Relaxed structures: MgZr2Pt

One point defect at a time was put into MgZr2Pt: Pt-on-Mg antisite; Zr vacancy (13-fold site). The perfect cell has 32 atoms. Its lattice was held, and the atoms relaxed.

MgZr2Pt (P4mm), relaxed in PBEsol:
{"group": "P4mm", "cell": {"a": 3.313, "c": 7.162}, "sites": [["Mg", "1a", 0, 0, 0.0013], ["Pt", "1b", 0.5, 0.5, 0.7864], ["Zr", "1a", 0, 0, 0.5755], ["Zr", "1b", 0.5, 0.5, 0.2937]]}

A neutral Pt-on-Mg antisite in MgZr2Pt (P4mm), 32-atom cell, relaxed in r2SCAN:
{"group": "I4mm", "cell": {"a": 9.434, "c": 14.498}, "sites": [["Mg", "2a", 0, 0, 0.5041], ["Mg", "4b", 0, 0.5, 0.4995], ["Mg", "8c", 0.2499, 0.2499, 0.0023], ["Pt", "2a", 0, 0, 0.9669], ["Pt", "8d", 0, 0.2492, 0.6081], ["Pt", "8d", 0, 0.2594, 0.1062], ["Zr", "2a", 0, 0, 0.192], ["Zr", "2a", 0, 0, 0.7156], ["Zr", "4b", 0, 0.5, 0.2154], ["Zr", "8c", 0.2496, 0.2496, 0.714], ["Zr", "8d", 0, 0.2423, 0.3514], ["Zr", "8d", 0, 0.2461, 0.859]]}

A neutral Pt-on-Mg antisite in MgZr2Pt (P4mm), 32-atom cell, relaxed in PBEsol:
{"group": "I4mm", "cell": {"a": 9.369, "c": 14.323}, "sites": [["Mg", "2a", 0, 0, 0.5033], ["Mg", "4b", 0, 0.5, 0.4984], ["Mg", "8c", 0.2499, 0.2499, 0.0011], ["Pt", "2a", 0, 0, 0.9682], ["Pt", "8d", 0, 0.2495, 0.6092], ["Pt", "8d", 0, 0.2583, 0.1062], ["Zr", "2a", 0, 0, 0.193], ["Zr", "2a", 0, 0, 0.7167], ["Zr", "4b", 0, 0.5, 0.2158], ["Zr", "8c", 0.2498, 0.2498, 0.7144], ["Zr", "8d", 0, 0.2421, 0.3511], ["Zr", "8d", 0, 0.2466, 0.8588]]}

A neutral Zr vacancy (13-fold site) in MgZr2Pt (P4mm), 32-atom cell, relaxed in r2SCAN:
{"group": "I4mm", "cell": {"a": 9.434, "c": 14.498}, "sites": [["Mg", "2a", 0, 0, 0.0274], ["Mg", "2a", 0, 0, 0.5006], ["Mg", "4b", 0, 0.5, 0.4981], ["Mg", "8c", 0.249, 0.249, 0.4992], ["Pt", "8d", 0, 0.2484, 0.6079], ["Pt", "8d", 0, 0.264, 0.1034], ["Zr", "2a", 0, 0, 0.7108], ["Zr", "4b", 0, 0.5, 0.2141], ["Zr", "8c", 0.2448, 0.2448, 0.2095], ["Zr", "8d", 0, 0.2469, 0.8524], ["Zr", "8d", 0, 0.2475, 0.3518]]}

A neutral Zr vacancy (13-fold site) in MgZr2Pt (P4mm), 32-atom cell, relaxed in PBEsol:
{"group": "I4mm", "cell": {"a": 9.369, "c": 14.323}, "sites": [["Mg", "2a", 0, 0, 0.0262], ["Mg", "2a", 0, 0, 0.4998], ["Mg", "4b", 0, 0.5, 0.4966], ["Mg", "8c", 0.2489, 0.2489, 0.4982], ["Pt", "8d", 0, 0.2495, 0.6086], ["Pt", "8d", 0, 0.2634, 0.105], ["Zr", "2a", 0, 0, 0.711], ["Zr", "4b", 0, 0.5, 0.2155], ["Zr", "8c", 0.2456, 0.2456, 0.2103], ["Zr", "8d", 0, 0.2449, 0.3501], ["Zr", "8d", 0, 0.2455, 0.8526]]}
